Relaxed structures: K17CaSe18

A second Ca atom was put on K sites at different distances from the first, in Ca-doped KSe. All runs used one cell of 36 atoms, in which the atoms and the lattice relaxed.

K17CaSe18 (Cm), relaxed in r2SCAN:
{"group": "Cm", "cell": {"a": 14.837, "b": 15.395, "c": 10.667, "beta": 92.49}, "sites": [["Ca", "2a", 0.3983, 0.5, 0.2068], ["K", "2a", 0.0614, 0.5, 0.8779], ["K", "2a", 0.1072, 0.5, 0.2672], ["K", "2a", 0.2242, 0, 0.5441], ["K", "2a", 0.2784, 0, 0.941], ["K", "2a", 0.4516, 0.5, 0.6187], ["K", "4b", 0.051, 0.1584, 0.8976], ["K", "4b", 0.1153, 0.1753, 0.2804], ["K", "4b", 0.2219, 0.3468, 0.5578], ["K", "4b", 0.2734, 0.3262, 0.9413], ["K", "4b", 0.3845, 0.1616, 0.2314], ["K", "4b", 0.4431, 0.1704, 0.6171], ["Se", "2a", 0.0707, 0.5, 0.5702], ["Se", "2a", 0.0804, 0, 0.1032], ["Se", "2a", 0.237, 0, 0.2422], ["Se", "2a", 0.2619, 0.5, 0.7663], ["Se", "2a", 0.4056, 0.5, 0.929], ["Se", "2a", 0.4247, 0, 0.4282], ["Se", "4b", 0.0667, 0.332, 0.0704], ["Se", "4b", 0.0968, 0.1713, 0.5978], ["Se", "4b", 0.2332, 0.1675, 0.7311], ["Se", "4b", 0.2736, 0.3511, 0.2535], ["Se", "4b", 0.4086, 0.3516, 0.389], ["Se", "4b", 0.4312, 0.166, 0.9352]]}

K17CaSe18 (Cm), relaxed in PBEsol:
{"group": "Cm", "cell": {"a": 14.374, "b": 15.407, "c": 10.523, "beta": 95.11}, "sites": [["Ca", "2a", 0.3973, 0.5, 0.2061], ["K", "2a", 0.06, 0.5, 0.8882], ["K", "2a", 0.1047, 0.5, 0.2748], ["K", "2a", 0.2164, 0, 0.5456], ["K", "2a", 0.2777, 0, 0.9459], ["K", "2a", 0.4472, 0.5, 0.6216], ["K", "4b", 0.051, 0.1604, 0.8968], ["K", "4b", 0.119, 0.1715, 0.28], ["K", "4b", 0.2243, 0.3425, 0.5521], ["K", "4b", 0.2725, 0.3285, 0.9354], ["K", "4b", 0.3879, 0.167, 0.232], ["K", "4b", 0.4442, 0.1627, 0.6189], ["Se", "2a", 0.0784, 0, 0.0995], ["Se", "2a", 0.0821, 0.5, 0.5827], ["Se", "2a", 0.2492, 0, 0.2505], ["Se", "2a", 0.2503, 0.5, 0.7532], ["Se", "2a", 0.4078, 0.5, 0.9297], ["Se", "2a", 0.415, 0, 0.4209], ["Se", "4b", 0.0712, 0.3298, 0.0768], ["Se", "4b", 0.0885, 0.1752, 0.5953], ["Se", "4b", 0.2347, 0.1656, 0.7308], ["Se", "4b", 0.271, 0.3527, 0.2474], ["Se", "4b", 0.4147, 0.3553, 0.3903], ["Se", "4b", 0.4279, 0.1661, 0.9349]]}

K8CaSe9 (P1), close pair, relaxed in r2SCAN:
36
Lattice="4.411 7.6053 5.8189 -8.7921 -0.0175 5.8193 4.4248 -7.664 5.8869" pbc="T T T"
Se 0.221 0.006 1.519
K -2.939 -0.029 2.821
K 1.55 -2.613 3.028
K 1.41 2.639 2.968
Se 0.034 -0.02 4.212
K -1.393 -2.493 5.814
K 2.894 0.062 5.831
K -1.541 2.347 5.843
K 3.136 5.053 5.84
K 2.797 -5.281 5.929
Ca -5.921 0.092 5.946
Se 4.462 -2.651 6.891
Se 0.02 5.047 6.99
Se -4.501 -2.364 7.077
Se -4.505 2.335 7.341
Se -0.269 -5.132 7.468
Se 0.044 -0.035 7.479
Se 4.408 2.486 7.466
K -2.898 5.054 8.639
K 1.508 -2.651 8.759
K 5.942 -0.088 8.752
K 1.419 2.625 8.761
Ca -2.849 -5.23 8.878
K -2.904 -0.125 8.854
Se -4.393 2.483 10.037
Se 0.046 -0.016 10.1
Se 4.394 2.492 10.088
Se -0.247 -5.315 10.273
Se -4.192 -2.907 10.304
Se 4.439 -2.606 10.465
Se -0.149 5.341 10.482
K 2.928 0.016 11.563
K -1.534 2.488 11.632
K -1.218 -2.54 11.751
Se 0.188 0.192 13.277
Se 0.338 0.079 16.089

K8CaSe9 (P1), close pair, relaxed in PBEsol:
36
Lattice="4.3851 7.591 5.6067 -8.7672 -0.002 5.607 4.4264 -7.6661 5.6729" pbc="T T T"
Se 0.234 0.02 1.447
K -2.906 0.002 2.725
K 1.481 -2.621 2.946
K 1.423 2.599 2.917
Se 0.011 -0.023 4.214
K -1.473 -2.496 5.608
K 2.91 0.019 5.599
K -1.562 2.394 5.636
K 3.091 5.081 5.636
K 2.851 -5.27 5.711
Ca -5.9 0.097 5.737
Se 4.45 -2.645 6.644
Se 0.031 5.008 6.799
Se -4.519 -2.296 6.891
Se -0.235 -5.131 7.085
Se 0.039 -0.034 7.065
Se -4.516 2.338 7.054
Se 4.393 2.48 7.064
K -2.932 5.046 8.332
K 1.465 -2.615 8.402
K 5.915 -0.045 8.401
K 1.456 2.541 8.418
Ca -2.797 -5.281 8.518
K -2.854 -0.064 8.554
Se -4.139 -2.956 9.832
Se -4.369 2.507 9.823
Se -0.226 -5.318 9.898
Se 0.051 -0.009 9.854
Se 4.367 2.481 9.854
Se 4.435 -2.62 10.04
Se -0.183 5.379 10.049
K 2.954 -0.056 11.144
K -1.485 2.557 11.215
K -1.244 -2.575 11.318
Se 0.177 0.167 12.691
Se 0.338 0.065 15.508

K8CaSe9 (Cm), middle pair, relaxed in r2SCAN:
{"group": "Cm", "cell": {"a": 15.227, "b": 14.998, "c": 10.794, "beta": 90.67}, "sites": [["Ca", "4b", 0.0504, 0.1465, 0.1073], ["K", "2a", 0.0663, 0.5, 0.1314], ["K", "2a", 0.1116, 0.5, 0.7132], ["K", "2a", 0.2265, 0, 0.4411], ["K", "2a", 0.2865, 0, 0.0436], ["K", "2a", 0.3958, 0.5, 0.8007], ["K", "2a", 0.4428, 0.5, 0.4103], ["K", "4b", 0.1173, 0.1572, 0.7216], ["K", "4b", 0.2142, 0.3464, 0.4295], ["K", "4b", 0.2755, 0.3303, 0.046], ["K", "4b", 0.3937, 0.1659, 0.78], ["K", "4b", 0.4391, 0.1659, 0.3974], ["Se", "2a", 0.0693, 0.5, 0.4236], ["Se", "2a", 0.0863, 0, 0.9447], ["Se", "2a", 0.2693, 0, 0.7335], ["Se", "2a", 0.2738, 0.5, 0.2301], ["Se", "2a", 0.4064, 0, 0.5952], ["Se", "2a", 0.4119, 0.5, 0.1063], ["Se", "4b", 0.0698, 0.3113, 0.9502], ["Se", "4b", 0.0924, 0.1642, 0.375], ["Se", "4b", 0.2208, 0.1652, 0.2448], ["Se", "4b", 0.2651, 0.3345, 0.728], ["Se", "4b", 0.397, 0.3354, 0.6037], ["Se", "4b", 0.4414, 0.1865, 0.0798]]}

K8CaSe9 (Cm), middle pair, relaxed in PBEsol:
{"group": "Cm", "cell": {"a": 14.919, "b": 14.925, "c": 10.655, "beta": 90.44}, "sites": [["Ca", "4b", 0.4492, 0.3524, 0.108], ["K", "2a", 0.0587, 0, 0.4089], ["K", "2a", 0.1048, 0, 0.7992], ["K", "2a", 0.2135, 0.5, 0.042], ["K", "2a", 0.2727, 0.5, 0.4409], ["K", "2a", 0.3878, 0, 0.7152], ["K", "2a", 0.435, 0, 0.1312], ["K", "4b", 0.061, 0.3333, 0.3971], ["K", "4b", 0.107, 0.3349, 0.7796], ["K", "4b", 0.2241, 0.1678, 0.0472], ["K", "4b", 0.2855, 0.155, 0.4302], ["K", "4b", 0.3829, 0.3433, 0.7211], ["Se", "2a", 0.0858, 0, 0.1044], ["Se", "2a", 0.0889, 0.5, 0.5904], ["Se", "2a", 0.2294, 0, 0.2331], ["Se", "2a", 0.2325, 0.5, 0.7344], ["Se", "2a", 0.4148, 0.5, 0.9451], ["Se", "2a", 0.4311, 0, 0.4254], ["Se", "4b", 0.0604, 0.3135, 0.0827], ["Se", "4b", 0.1006, 0.1652, 0.6036], ["Se", "4b", 0.237, 0.1652, 0.7292], ["Se", "4b", 0.2771, 0.3355, 0.2416], ["Se", "4b", 0.4087, 0.3357, 0.3761], ["Se", "4b", 0.429, 0.1893, 0.9485]]}

K8CaSe9 (Cm), far pair, relaxed in r2SCAN:
{"group": "Cm", "cell": {"a": 15.156, "b": 15.163, "c": 10.679, "beta": 90.87}, "sites": [["Ca", "2a", 0.0988, 0, 0.1999], ["Ca", "2a", 0.2691, 0.5, 0.535], ["K", "2a", 0.062, 0, 0.623], ["K", "2a", 0.2185, 0.5, 0.9497], ["K", "2a", 0.398, 0, 0.2857], ["K", "2a", 0.4459, 0, 0.8877], ["K", "4b", 0.0452, 0.3363, 0.6158], ["K", "4b", 0.1212, 0.3426, 0.2352], ["K", "4b", 0.2265, 0.1645, 0.9365], ["K", "4b", 0.2733, 0.1675, 0.5539], ["K", "4b", 0.3893, 0.3185, 0.2763], ["K", "4b", 0.4475, 0.3493, 0.8996], ["Se", "2a", 0.0924, 0, 0.9357], ["Se", "2a", 0.0958, 0.5, 0.4356], ["Se", "2a", 0.2659, 0, 0.7329], ["Se", "2a", 0.2743, 0.5, 0.2541], ["Se", "2a", 0.3982, 0, 0.5973], ["Se", "2a", 0.4083, 0.5, 0.1173], ["Se", "4b", 0.0694, 0.3288, 0.937], ["Se", "4b", 0.0945, 0.1515, 0.3842], ["Se", "4b", 0.2247, 0.1498, 0.2558], ["Se", "4b", 0.2628, 0.3501, 0.7204], ["Se", "4b", 0.3929, 0.3484, 0.5918], ["Se", "4b", 0.4391, 0.1683, 0.0666]]}

K8CaSe9 (Cm), far pair, relaxed in PBEsol:
{"group": "Cm", "cell": {"a": 14.84, "b": 15.063, "c": 10.538, "beta": 90.45}, "sites": [["Ca", "2a", 0.2303, 0, 0.5377], ["Ca", "2a", 0.4007, 0.5, 0.2007], ["K", "2a", 0.0531, 0.5, 0.8861], ["K", "2a", 0.1017, 0.5, 0.2847], ["K", "2a", 0.2806, 0, 0.9531], ["K", "2a", 0.4383, 0.5, 0.6226], ["K", "4b", 0.0522, 0.1512, 0.8989], ["K", "4b", 0.1119, 0.1798, 0.2757], ["K", "4b", 0.2269, 0.3335, 0.5543], ["K", "4b", 0.2724, 0.3347, 0.9361], ["K", "4b", 0.3798, 0.1593, 0.2346], ["K", "4b", 0.4552, 0.1648, 0.6146], ["Se", "2a", 0.0897, 0, 0.1155], ["Se", "2a", 0.0989, 0.5, 0.5948], ["Se", "2a", 0.2295, 0, 0.258], ["Se", "2a", 0.2364, 0.5, 0.7367], ["Se", "2a", 0.404, 0, 0.4344], ["Se", "2a", 0.4061, 0.5, 0.9342], ["Se", "4b", 0.0621, 0.3318, 0.0674], ["Se", "4b", 0.1057, 0.1522, 0.5911], ["Se", "4b", 0.2405, 0.1492, 0.7223], ["Se", "4b", 0.2736, 0.3511, 0.2541], ["Se", "4b", 0.4075, 0.3488, 0.3868], ["Se", "4b", 0.4276, 0.1719, 0.9348]]}
